Relaxed structures: VTaC2

A uniaxial stress strained VTaC2 along [0001]. Positive strain is tensile. Indices refer to the conventional cell of the ordered crystal (R-3m). On the cubic axes of the simpler crystal in which V and Ta aren't told apart, [0001] is of the type <111>. The atoms and the rest of the lattice relaxed, so that the only stress is the imposed one.

VTaC2 (R-3m), +0.75% uniaxial strain along [0001], relaxed in PBE (VASP):
{"group": "R-3m", "cell": {"a": 3.073, "c": 14.999}, "sites": [["C", "6c", 0, 0, 0.246], ["Ta", "3a", 0, 0, 0], ["V", "3b", 0, 0, 0.5]]}

VTaC2 (R-3m), +1.5% uniaxial strain along [0001], relaxed in PBE (VASP):
{"group": "R-3m", "cell": {"a": 3.068, "c": 15.111}, "sites": [["C", "6c", 0, 0, 0.246], ["Ta", "3a", 0, 0, 0], ["V", "3b", 0, 0, 0.5]]}

VTaC2 (R-3m), +2.25% uniaxial strain along [0001], relaxed in PBE (VASP):
{"group": "R-3m", "cell": {"a": 3.063, "c": 15.223}, "sites": [["C", "6c", 0, 0, 0.246], ["Ta", "3a", 0, 0, 0], ["V", "3b", 0, 0, 0.5]]}

VTaC2 (R-3m), +2.25% uniaxial strain along [0001], other dimensions held, relaxed in PBE (VASP):
{"group": "R-3m", "cell": {"a": 3.078, "c": 15.223}, "sites": [["C", "6c", 0, 0, 0.2462], ["Ta", "3a", 0, 0, 0], ["V", "3b", 0, 0, 0.5]]}
